Crystal record: MgSnCoF6 (P312)

The starting structure is a calculated one from the Alexandria database (agm005096808).

How was it computed?
We optimised the atoms and lattice with plane-wave HSE06, keeping the symmetry. We then ran the hybrid HISS on the result. For comparison we relaxed it with r2SCAN and the machine-learned potential CHGNet 0.3.0.

Computing times, on virtual CPUs of a shared AMD EPYC server
Method | k-points | One run
HSE06 | 6×6×5 | 93 s on 4 CPUs
r2SCAN | 6×6×5 | 66 s on 1 CPU
r2SCAN+rVV10 | 6×6×5 | 52 s on 2 CPUs
HISS | 3×3×3 | 70 s on 1 CPU
CHGNet 0.3.0 | n/a | under 1 s on 1 CPU
PBEsol+DMFT (w2dynamics) | 6×8×8 | not given
One run is the wall time to compute the 9-atom cell from scratch, at fixed geometry with those k-points, plus any analysis of its bands, orbitals and charges, which differs between methods. Semilocal runs correct the energies, forces and stresses of HISS for a coarse k-mesh, and a single run's time leaves them out. DMFT's k-points and times are for primitive cells, which can have fewer atoms, and one run covers its bands and all the iterations of its loop.

HISS is a doubly range-separated hybrid on PBE, with exact exchange only at middle range. Bulk MgSnCoF6 was computed with parallel spins. At its relaxed geometry under PBEsol, the lower of two antiparallel starts ends within 15 meV per magnetic atom, so the true order is left open.

Where are the atoms?
Trigonal, P312 (No. 149), with a = 5.337 Å, c = 5.141 Å
F 6l (0.3023, 0.3261, 0.210)
Mg 1a (0, 0, 0)
Co 1c (1/3, 2/3, 0)
Sn 1f (2/3, 1/3, 1/2)

Mg has 6 F at 2.00 Å; Co has 6 F at 2.05 Å; Sn has 6 F at 2.44 Å.

What is known of its stability?
At 0 K, PBEsol in a DFT program finds no imaginary vibration at the zone centre, though CHGNet 0.3.0 finds it unstable against strain.

What does the calculation predict?
Property | Method and value
Band gap (eV) | HSE06 gives 4.78, r2SCAN gives 1.83, HISS gives 5.71
Formation energy (eV/atom) | HSE06 gives −2.802, r2SCAN gives −2.767
Spin moment per atom (μB) | HSE06 gives 0.33, r2SCAN gives 0.33, HISS gives 0.33
Volume per atom (Å³) | HSE06 gives 14.09, r2SCAN gives 13.83, CHGNet 0.3.0 gives 14.27
Harmonic-mean electron mass (m_e) | HISS gives 0.948
Harmonic-mean hole mass (m_e) | r2SCAN gives 3.60

PBEsol in a DFT program disagrees on the band gap, giving 0.40 eV. Dynamical mean-field theory (PBEsol+DMFT in w2dynamics; U = 8.1 eV and J = 0.88 eV on Co d; a static U of 12 eV on F p) describes the paramagnet at 600 K. Such results depend on U and J, and a gap is typically 0.6 eV off. The paramagnet is an insulator, whose states are 6% Co d just below the gap and 92% just above. It has a gap of about 5.2 eV and unscreened d moments of up to 2.9 μB.